Relaxed structures: BaPd2Sb2

The outermost plane of Pd on both faces of a (100) film of BaPd2Sb2 was replaced by Ni, Cu or Pt. The film has 15 atoms in its cell. They relaxed, at the in-plane lattice that an earlier step gave it.

A (100) film of BaPd2Sb2, about 7 Å thick, relaxed in PBEsol:
15
Lattice="4.7122 0 0 0 10.6725 0 0 0 17.7132" pbc="T T F"
Sb 2.359 5.301 6.352
Ba 0.003 8.028 6.444
Sb 0.003 1.319 6.509
Pd 0.003 4.023 6.672
Pd 2.359 0.151 6.862
Ba 2.359 2.674 8.857
Sb 0.003 5.424 8.857
Pd 2.359 6.543 8.857
Sb 2.359 9.2 8.857
Pd 0.003 10.61 8.857
Pd 2.359 0.151 10.851
Pd 0.003 4.023 11.042
Sb 0.003 1.319 11.204
Ba 0.003 8.028 11.269
Sb 2.359 5.301 11.362

A (100) film of BaPd2Sb2, about 7 Å thick, with Ni for the outermost Pd, relaxed in PBEsol:
15
Lattice="4.7122 0 0 0 10.6725 0 0 0 18.0105" pbc="T T F"
Sb 2.359 5.133 6.537
Ba 0.003 7.938 6.683
Sb 0.003 1.41 6.756
Ni 0.003 4.04 6.913
Ni 2.359 0.306 7.241
Ba 2.359 2.694 9.005
Sb 0.003 5.36 9.005
Pd 2.359 6.528 9.005
Sb 2.359 9.231 9.005
Pd 0.003 10.627 9.005
Ni 2.359 0.306 10.77
Ni 0.003 4.04 11.097
Sb 0.003 1.41 11.254
Ba 0.003 7.938 11.328
Sb 2.359 5.133 11.473

A (100) film of BaPd2Sb2, about 7 Å thick, with Cu for the outermost Pd, relaxed in PBEsol:
15
Lattice="4.7122 0 0 0 10.6725 0 0 0 18.0105" pbc="T T F"
Sb 2.359 5.301 6.499
Ba 0.003 7.984 6.637
Sb 0.003 1.321 6.652
Cu 0.003 3.972 6.786
Cu 2.359 0.269 7.121
Ba 2.359 2.774 9.005
Sb 0.003 5.327 9.005
Pd 2.359 6.494 9.005
Sb 2.359 9.203 9.005
Pd 0.003 10.603 9.005
Cu 2.359 0.269 10.889
Cu 0.003 3.972 11.224
Sb 0.003 1.321 11.359
Ba 0.003 7.984 11.373
Sb 2.359 5.301 11.511

A (100) film of BaPd2Sb2, about 7 Å thick, with Pt for the outermost Pd, relaxed in PBEsol:
15
Lattice="4.7122 0 0 0 10.6725 0 0 0 18.0105" pbc="T T F"
Sb 2.359 5.221 6.519
Sb 0.003 1.325 6.571
Ba 0.003 8.086 6.599
Pt 0.003 3.982 6.893
Pt 2.359 0.159 6.978
Ba 2.359 2.623 9.005
Sb 0.003 5.499 9.005
Pd 2.359 6.58 9.005
Sb 2.359 9.228 9.005
Pd 0.003 10.62 9.005
Pt 2.359 0.159 11.032
Pt 0.003 3.982 11.117
Sb 0.003 1.325 11.44
Ba 0.003 8.086 11.412
Sb 2.359 5.221 11.491
